Relaxed structures: InGaN2

Films of InGaN2 with (11-20) faces were cut to different thicknesses. Each has the bulk's composition, and bare surfaces. Indices refer to the conventional cell of the ordered crystal (R3m). The in-plane lattice was held at the bulk's, and all atoms relaxed.

The (11-20) surface of InGaN2 (R3m), 5.1 Å film, relaxed in PBE (VASP):
12
Lattice="5.9121 0 0 -1.9486 5.5465 0 0 0 16.3941" pbc="T T F"
N 4.78 0.654 6.345
In -0.885 2.706 6.548
N 1.008 3.582 6.569
Ga 1.175 5.443 6.759
In 5.881 0.033 8.197
N 2.003 0.811 8.197
Ga 1.93 2.824 8.197
N 3.775 3.452 8.197
Ga 1.175 5.443 9.635
In -0.885 2.706 9.846
N 1.008 3.582 9.826
N 4.78 0.654 10.049

The (11-20) surface of InGaN2 (R3m), 6.8 Å film, relaxed in PBE (VASP):
16
Lattice="5.9121 0 0 -1.9486 5.5465 0 0 0 18.0912" pbc="T T F"
N 4.777 0.633 6.313
In -0.869 2.676 6.586
N 1.004 3.593 6.653
Ga 1.18 5.457 6.843
In 5.901 0.016 8.091
N 2.019 0.798 8.191
Ga 1.964 2.807 8.159
N 3.808 3.434 8.186
Ga 2.939 0.033 9.932
N 4.783 0.661 9.905
N 1.044 3.571 9.9
In 4.927 2.79 10.001
Ga 2.155 2.683 11.248
N 1.978 0.819 11.438
In -1.843 5.449 11.505
N 3.803 3.406 11.778

The (11-20) surface of InGaN2 (R3m), 8.5 Å film, relaxed in PBE (VASP):
20
Lattice="5.9121 0 0 -1.9486 5.5465 0 0 0 19.7883" pbc="T T F"
N 4.78 0.624 6.303
In -0.864 2.669 6.547
N 1.007 3.579 6.661
Ga 1.193 5.439 6.851
In 5.905 0.018 8.099
N 3.802 3.436 8.134
N 2.033 0.788 8.233
Ga 1.957 2.812 8.21
Ga 2.961 0.025 9.894
N 4.816 0.656 9.894
In 4.914 2.808 9.894
N 1.076 3.538 9.894
N 2.033 0.788 11.555
Ga 1.957 2.812 11.578
In 5.905 0.018 11.689
N 3.802 3.436 11.654
Ga 1.193 5.439 12.937
N 1.007 3.579 13.127
In -0.864 2.669 13.241
N 4.78 0.624 13.485

The (11-20) surface of InGaN2 (R3m), 10.2 Å film, relaxed in PBE (VASP):
24
Lattice="5.9121 0 0 -1.9486 5.5465 0 0 0 21.4854" pbc="T T F"
N 4.775 0.616 6.285
In -0.864 2.658 6.55
N 1.001 3.578 6.699
Ga 1.194 5.441 6.868
In 0.005 0.008 8.066
N 3.805 3.43 8.134
N 2.035 0.784 8.243
Ga 1.964 2.804 8.228
N 4.813 0.658 9.843
Ga 2.962 0.029 9.934
In 4.922 2.804 9.897
N 1.083 3.537 9.933
In 5.896 0.031 11.588
N 2.057 0.764 11.552
Ga 1.988 2.802 11.551
N 3.838 3.431 11.642
N 1.061 3.557 13.243
Ga 2.938 0.03 13.258
N 4.78 0.657 13.351
In -0.969 2.781 13.42
Ga 2.169 2.668 14.617
N 1.975 0.805 14.786
In -1.838 5.431 14.936
N 3.8 3.389 15.201
